Relaxed structures: Al5P2AsSb2

Films of Al5P2AsSb2 with (100) faces were cut to different thicknesses. Each has the bulk's composition, and bare surfaces. Indices refer to the conventional cell of the ordered crystal (Imm2). The in-plane lattice was held at the bulk's, and all atoms relaxed.

The (100) surface of Al5P2AsSb2 (Imm2), 4.1 Å film, relaxed in HSE06:
20
Lattice="20.4685 0 0 0 5.7797 0 0 0 15.0432" pbc="T T F"
Sb 2.177 1.689 5.841
Sb 18.291 1.689 5.841
P 6.242 1.682 6.59
As 10.234 1.667 6.584
P 14.226 1.682 6.59
Al 0 2.717 6.938
Al 4.233 2.702 7.16
Al 16.235 2.702 7.16
Al 8.181 2.571 7.546
Al 12.287 2.571 7.546
Al 2.053 5.461 7.498
Al 18.415 5.461 7.498
Al 6.001 5.592 7.883
Al 14.468 5.592 7.883
Al 10.234 5.607 8.105
As 0 4.557 8.459
P 3.992 4.572 8.453
P 16.476 4.572 8.453
Sb 8.057 4.579 9.202
Sb 12.411 4.579 9.202

The (100) surface of Al5P2AsSb2 (Imm2), 4.1 Å film, relaxed in PBEsol:
20
Lattice="20.4435 0 0 0 5.7677 0 0 0 15.0432" pbc="T T F"
Sb 2.167 1.698 5.859
Sb 18.277 1.698 5.859
As 10.222 1.678 6.532
P 6.233 1.685 6.561
P 14.21 1.685 6.561
Al 0 2.705 7.001
Al 4.228 2.688 7.19
Al 16.216 2.688 7.19
Al 8.175 2.551 7.544
Al 12.268 2.551 7.544
Al 2.046 5.435 7.499
Al 18.397 5.435 7.499
Al 5.994 5.572 7.853
Al 14.45 5.572 7.853
Al 10.222 5.589 8.042
As 0 4.562 8.511
P 3.989 4.569 8.482
P 16.455 4.569 8.482
Sb 8.055 4.582 9.184
Sb 12.388 4.582 9.184

The (100) surface of Al5P2AsSb2 (Imm2), 4.1 Å film, relaxed in r2SCAN:
20
Lattice="20.4761 0 0 0 5.7916 0 0 0 15.0432" pbc="T T F"
Sb 2.178 1.691 5.841
Sb 18.298 1.691 5.841
P 6.246 1.686 6.602
As 10.238 1.671 6.6
P 14.231 1.686 6.602
Al 0 2.726 6.93
Al 4.234 2.706 7.157
Al 16.242 2.706 7.157
Al 8.186 2.578 7.547
Al 12.29 2.578 7.547
Al 2.052 5.474 7.496
Al 18.424 5.474 7.496
Al 6.004 5.602 7.886
Al 14.473 5.602 7.886
Al 10.238 5.622 8.113
As 0 4.567 8.444
P 3.992 4.581 8.441
P 16.484 4.581 8.441
Sb 8.06 4.587 9.203
Sb 12.416 4.587 9.203

The (100) surface of Al5P2AsSb2 (Imm2), 6.1 Å film, relaxed in HSE06:
30
Lattice="20.4685 0 0 0 5.7797 0 0 0 17.0861" pbc="T T F"
Sb 2.173 1.417 6.147
Sb 18.296 1.417 6.147
As 10.234 1.382 6.247
P 6.147 1.483 6.447
P 14.322 1.483 6.447
Al 8.185 2.533 6.86
Al 12.284 2.533 6.86
Al 0 2.705 6.9
Al 4.282 2.771 6.954
Al 16.187 2.771 6.954
Al 2.127 0.121 8.543
Al 18.341 0.121 8.543
Al 5.992 0.332 8.543
Al 14.477 0.332 8.543
Al 10.234 0.395 8.543
As 0 4.533 8.543
P 4.139 4.544 8.543
P 16.33 4.544 8.543
Sb 8.143 4.556 8.543
Sb 12.326 4.556 8.543
Al 4.282 2.771 10.132
Al 16.187 2.771 10.132
Al 8.185 2.533 10.226
Al 12.284 2.533 10.226
Al 0 2.705 10.186
P 6.147 1.483 10.639
P 14.322 1.483 10.639
As 10.234 1.382 10.839
Sb 2.173 1.417 10.939
Sb 18.296 1.417 10.939

The (100) surface of Al5P2AsSb2 (Imm2), 6.1 Å film, relaxed in PBEsol:
30
Lattice="20.4435 0 0 0 5.7677 0 0 0 17.0861" pbc="T T F"
Sb 2.172 1.399 6.137
Sb 18.271 1.399 6.137
As 10.222 1.376 6.229
P 6.139 1.47 6.435
P 14.304 1.47 6.435
Al 8.178 2.519 6.888
Al 12.266 2.519 6.888
Al 0 2.681 6.921
Al 4.275 2.756 6.973
Al 16.169 2.756 6.973
Al 2.125 0.139 8.543
Al 18.319 0.139 8.543
Al 5.968 0.357 8.543
Al 10.222 0.441 8.543
Al 14.475 0.357 8.543
As 0 4.532 8.543
P 4.129 4.545 8.543
P 16.315 4.545 8.543
Sb 8.128 4.57 8.543
Sb 12.315 4.57 8.543
Al 4.275 2.756 10.113
Al 16.169 2.756 10.113
Al 8.178 2.519 10.198
Al 12.266 2.519 10.198
Al 0 2.681 10.165
P 6.139 1.47 10.652
P 14.304 1.47 10.652
Sb 2.172 1.399 10.949
As 10.222 1.376 10.858
Sb 18.271 1.399 10.949

The (100) surface of Al5P2AsSb2 (Imm2), 6.1 Å film, relaxed in r2SCAN:
30
Lattice="20.4761 0 0 0 5.7916 0 0 0 17.0861" pbc="T T F"
Sb 2.172 1.422 6.144
Sb 18.305 1.422 6.144
As 10.238 1.389 6.25
P 6.151 1.489 6.45
P 14.325 1.489 6.45
Al 8.19 2.538 6.854
Al 12.286 2.538 6.854
Al 0 2.715 6.895
Al 4.283 2.776 6.95
Al 16.193 2.776 6.95
Al 2.125 0.117 8.543
Al 18.351 0.117 8.543
Al 5.993 0.33 8.543
Al 14.483 0.33 8.543
Al 10.238 0.393 8.543
As 0 4.537 8.543
P 4.139 4.55 8.543
P 16.337 4.55 8.543
Sb 8.145 4.562 8.543
Sb 12.331 4.562 8.543
Al 4.283 2.776 10.136
Al 16.193 2.776 10.136
Al 8.19 2.538 10.232
Al 12.286 2.538 10.232
Al 0 2.715 10.191
P 6.151 1.489 10.636
P 14.325 1.489 10.636
As 10.238 1.389 10.836
Sb 2.172 1.422 10.942
Sb 18.305 1.422 10.942

The (100) surface of Al5P2AsSb2 (Imm2), 8.2 Å film, relaxed in HSE06:
40
Lattice="20.4685 0 0 0 5.7797 0 0 0 19.1291" pbc="T T F"
Sb 2.212 1.454 5.994
Sb 18.257 1.454 5.994
As 10.234 1.351 6.352
P 6.169 1.46 6.506
P 14.299 1.46 6.506
Al 0 2.592 6.899
Al 8.194 2.477 7.041
Al 12.275 2.477 7.041
Al 4.29 2.705 7.056
Al 16.178 2.705 7.056
Al 2.124 0.006 8.246
Al 18.344 0.006 8.246
As 0 4.48 8.438
Al 5.996 0.254 8.52
Al 14.473 0.254 8.52
Al 10.234 0.275 8.568
P 4.137 4.496 8.574
P 16.332 4.496 8.574
Sb 8.127 4.472 8.707
Sb 12.342 4.472 8.707
Sb 2.108 1.583 10.422
Sb 18.361 1.583 10.422
P 6.097 1.606 10.555
P 14.371 1.606 10.555
Al 4.238 3.144 10.609
Al 16.23 3.144 10.609
Al 0 3.165 10.561
As 10.234 1.59 10.691
Al 8.11 2.896 10.883
Al 12.358 2.896 10.883
Al 2.04 5.367 12.088
Al 18.428 5.367 12.088
Al 5.944 5.595 12.073
Al 14.524 5.595 12.073
Al 10.234 5.482 12.23
P 4.065 4.35 12.623
P 16.403 4.35 12.623
As 0 4.241 12.777
Sb 8.022 4.344 13.135
Sb 12.446 4.344 13.135

The (100) surface of Al5P2AsSb2 (Imm2), 8.2 Å film, relaxed in PBEsol:
40
Lattice="20.4435 0 0 0 5.7677 0 0 0 19.1291" pbc="T T F"
Sb 2.215 1.45 5.983
Sb 18.229 1.45 5.983
As 10.222 1.336 6.351
P 6.164 1.448 6.494
P 14.279 1.448 6.494
Al 0 2.561 6.931
Al 8.186 2.459 7.075
Al 12.257 2.459 7.075
Al 4.286 2.686 7.084
Al 16.158 2.686 7.084
Al 2.123 0.013 8.235
Al 18.32 0.013 8.235
As 0 4.483 8.431
Al 5.983 0.267 8.521
Al 14.46 0.267 8.521
Al 10.222 0.292 8.579
P 4.131 4.497 8.581
P 16.313 4.497 8.581
Sb 8.113 4.473 8.724
Sb 12.33 4.473 8.724
Sb 2.108 1.589 10.406
Sb 18.335 1.589 10.406
P 6.091 1.613 10.548
P 14.353 1.613 10.548
Al 0 3.176 10.55
Al 4.238 3.151 10.608
Al 16.205 3.151 10.608
As 10.222 1.599 10.698
Al 8.099 2.897 10.895
Al 12.345 2.897 10.895
Al 5.936 5.57 12.045
Al 14.508 5.57 12.045
Al 2.035 5.343 12.054
Al 18.408 5.343 12.054
Al 10.222 5.444 12.198
P 4.058 4.332 12.635
P 16.386 4.332 12.635
As 0 4.22 12.778
Sb 8.007 4.334 13.146
Sb 12.436 4.334 13.146

The (100) surface of Al5P2AsSb2 (Imm2), 8.2 Å film, relaxed in r2SCAN:
40
Lattice="20.4761 0 0 0 5.7916 0 0 0 19.1291" pbc="T T F"
Sb 2.211 1.456 5.997
Sb 18.265 1.456 5.997
As 10.238 1.354 6.359
P 6.173 1.465 6.512
P 14.303 1.465 6.512
Al 0 2.609 6.884
Al 8.199 2.484 7.027
Al 12.277 2.484 7.027
Al 4.293 2.715 7.043
Al 16.183 2.715 7.043
Al 2.122 0.004 8.253
Al 18.354 0.004 8.253
As 0 4.486 8.432
Al 5.998 0.251 8.522
Al 14.479 0.251 8.522
Al 10.238 0.276 8.572
P 4.138 4.503 8.568
P 16.338 4.503 8.568
Sb 8.131 4.479 8.695
Sb 12.345 4.479 8.695
Sb 2.107 1.583 10.434
Sb 18.369 1.583 10.434
P 6.1 1.607 10.561
P 14.376 1.607 10.561
Al 4.241 3.147 10.608
Al 16.236 3.147 10.608
Al 0 3.171 10.557
As 10.238 1.59 10.697
Al 8.116 2.9 10.876
Al 12.36 2.9 10.876
Al 2.039 5.38 12.102
Al 18.437 5.38 12.102
Al 5.945 5.611 12.086
Al 14.531 5.611 12.086
Al 10.238 5.505 12.245
P 4.065 4.36 12.617
P 16.411 4.36 12.617
As 0 4.25 12.77
Sb 8.027 4.352 13.132
Sb 12.449 4.352 13.132
